Relaxed structures: TiBiS2

Shear strain was applied to TiBiS2 between [11-20] and [0001]. The strain is the decrease of the right angle between them, in hundredths of a radian. Indices refer to the conventional cell of the ordered crystal (P-6m2). Only the atoms relaxed in the strained cells.

TiBiS2 (P-6m2), spin-polarized, relaxed in r2SCAN-L (VASP):
{"group": "P-6m2", "cell": {"a": 3.437, "c": 8.587}, "sites": [["Bi", "1e", "2/3", "1/3", 0], ["S", "2i", "2/3", "1/3", 0.3296], ["Ti", "1b", 0, 0, 0.5]]}

TiBiS2 (P-6m2), spin-polarized, relaxed in LDA (CP2K):
{"group": "P-6m2", "cell": {"a": 3.346, "c": 8.459}, "sites": [["Bi", "1e", "2/3", "1/3", 0], ["S", "2i", "2/3", "1/3", 0.3296], ["Ti", "1b", 0, 0, 0.5]]}

TiBiS2 (P-6m2), +1.8% shear strain between [11-20] and [0001], spin-polarized, relaxed in r2SCAN (our DFT code):
{"group": "C2", "cell": {"a": 3.439, "b": 5.956, "c": 8.572, "beta": 91.03}, "sites": [["Bi", "2a", 0, 0, 0], ["S", "4c", 0.0069, 0, 0.6704], ["Ti", "2b", 0, 0.3333, 0.5]]}

TiBiS2 (P-6m2), +1.8% shear strain between [11-20] and [0001], spin-polarized, relaxed in PBEsol (our DFT code):
{"group": "C2", "cell": {"a": 3.377, "b": 5.848, "c": 8.503, "beta": 91.03}, "sites": [["Bi", "2a", 0, 0, 0], ["S", "4c", 0.0073, 0, 0.6709], ["Ti", "2b", 0, 0.3333, 0.5]]}

TiBiS2 (P-6m2), +1.8% shear strain between [11-20] and [0001], spin-polarized, relaxed in HSE06 (our DFT code):
{"group": "C2", "cell": {"a": 3.427, "b": 5.935, "c": 8.518, "beta": 91.03}, "sites": [["Bi", "2a", 0, 0, 0], ["S", "4c", 0.0068, 0, 0.6702], ["Ti", "2b", 0, 0.3333, 0.5]]}

TiBiS2 (P-6m2), +3.6% shear strain between [11-20] and [0001], spin-polarized, relaxed in r2SCAN (our DFT code):
{"group": "C2", "cell": {"a": 3.439, "b": 5.956, "c": 8.573, "beta": 92.06}, "sites": [["Bi", "2a", 0, 0.0002, 0], ["S", "4c", 0.0137, 0, 0.6705], ["Ti", "2b", 0, 0.3333, 0.5]]}

TiBiS2 (P-6m2), +3.6% shear strain between [11-20] and [0001], spin-polarized, relaxed in PBEsol (our DFT code):
{"group": "C2", "cell": {"a": 3.377, "b": 5.848, "c": 8.504, "beta": 92.06}, "sites": [["Bi", "2a", 0, 0.0003, 0], ["S", "4c", 0.0145, 0.9999, 0.671], ["Ti", "2b", 0, 0.3332, 0.5]]}

TiBiS2 (P-6m2), +3.6% shear strain between [11-20] and [0001], spin-polarized, relaxed in HSE06 (our DFT code):
{"group": "C2", "cell": {"a": 3.427, "b": 5.935, "c": 8.519, "beta": 92.06}, "sites": [["Bi", "2a", 0, 0.0001, 0], ["S", "4c", 0.0136, 0, 0.6703], ["Ti", "2b", 0, 0.3333, 0.5]]}

TiBiS2 (P-6m2), +5.4% shear strain between [11-20] and [0001], spin-polarized, relaxed in r2SCAN (our DFT code):
{"group": "C2", "cell": {"a": 3.44, "b": 5.956, "c": 8.575, "beta": 93.09}, "sites": [["Bi", "2a", 0, 0.0002, 0], ["S", "4c", 0.0205, 0, 0.6706], ["Ti", "2b", 0, 0.3333, 0.5]]}

TiBiS2 (P-6m2), +5.4% shear strain between [11-20] and [0001], spin-polarized, relaxed in PBEsol (our DFT code):
{"group": "C2", "cell": {"a": 3.378, "b": 5.848, "c": 8.506, "beta": 93.09}, "sites": [["Bi", "2a", 0, 0.0002, 0], ["S", "4c", 0.0218, 0.9999, 0.6711], ["Ti", "2b", 0, 0.3332, 0.5]]}

TiBiS2 (P-6m2), +5.4% shear strain between [11-20] and [0001], spin-polarized, relaxed in HSE06 (our DFT code):
{"group": "C2", "cell": {"a": 3.428, "b": 5.935, "c": 8.521, "beta": 93.09}, "sites": [["Bi", "2a", 0, 0.0001, 0], ["S", "4c", 0.0203, 0, 0.6705], ["Ti", "2b", 0, 0.3333, 0.5]]}

TiBiS2 (P-6m2), +5.4% shear strain between [11-20] and [0001], spin-polarized, relaxed in LDA (CP2K):
{"group": "C2", "cell": {"a": 3.347, "b": 5.795, "c": 8.462, "beta": 93.09}, "sites": [["Bi", "2a", 0, 0, 0], ["S", "4c", 0.0216, 0, 0.6706], ["Ti", "2b", 0, 0.3333, 0.5]]}
